Crystal record: Sr2Ni2Si5Ge (Amm2)

Sr2Ni2Si5Ge was built from SrNiSi3 (I4mm) by replacing 16.7% of the Si by Ge in an ordered pattern.

The geometry is from r2SCAN (500 eV cutoff) under symmetry constraints. Values from PBEsol and the machine-learned potential MACE-MPA-0 follow a separate relaxation.

Computing times, on virtual CPUs of a shared Intel Xeon server
Method | k-points | One run
r2SCAN | 7×7×6 | 3.2 min on 2 CPUs
PBEsol | 7×7×6 | 3.6 min on 1 CPU
HSE12s | 7×7×6 | 3.7 min on 8 CPUs
MACE-MPA-0 | n/a | under 1 s on 1 CPU
PBEsol+DMFT (w2dynamics) | 6×6×6 | not given
One run is the wall time to compute the 10-atom cell from scratch, at fixed geometry with those k-points, plus any analysis of its bands, orbitals and charges, which differs between methods. DMFT's k-points and times are for primitive cells, which can have fewer atoms, and one run covers its bands and all the iterations of its loop.

The properties listed below are for a state with no moment on Ni. The density of states is a broadened average over interpolated bands, and can be 20% or more from the value at the Fermi level itself.

The crystal is orthorhombic (Amm2). Its primitive cell in POSCAR format:
Sr2Ni2Si5Ge
1.0
-2.0978 -2.0978 -4.9324
2.0978 2.0978 -4.9324
4.1892 -4.1892 0
Ge Si Ni Sr
1 5 2 2
Direct
0.4047 0.4047 0
0.9049 0.9049 0.5
0.5059 0.993 0.743
0.993 0.5059 0.257
0.993 0.5059 0.743
0.5059 0.993 0.257
0.1462 0.1462 0.5
0.6511 0.6511 0
0.0016 0.0016 0
0.4963 0.4963 0.5

Formation energy (eV/atom): r2SCAN gives −0.451, PBEsol gives −0.536, MACE-MPA-0 gives −0.461
Volume per atom (Å³): r2SCAN gives 17.34, PBEsol gives 16.97, MACE-MPA-0 gives 17.78
Bulk modulus (GPa): PBEsol gives 97, MACE-MPA-0 gives 93
Density of states within 0.4 eV of E_F (states/eV per atom): r2SCAN gives 0.30, PBEsol gives 0.31
Shear modulus (GPa): PBEsol gives 60, MACE-MPA-0 gives 50
Debye temperature from elasticity (K): PBEsol gives 449, MACE-MPA-0 gives 415

It has no band gap in r2SCAN, and the states at the Fermi level are mainly Si p and Ni d. It has none in HSE12s either. Dynamical mean-field theory (PBEsol+DMFT in w2dynamics; U = 8.5 eV and J = 0.93 eV on Ni d) describes the paramagnet at 600 K. Such results depend on U and J. The paramagnet is a Fermi liquid. It has a mass enhancement of 1.0 and no large unscreened d moment.

At 0 K, r2SCAN finds no imaginary vibration at the zone centre.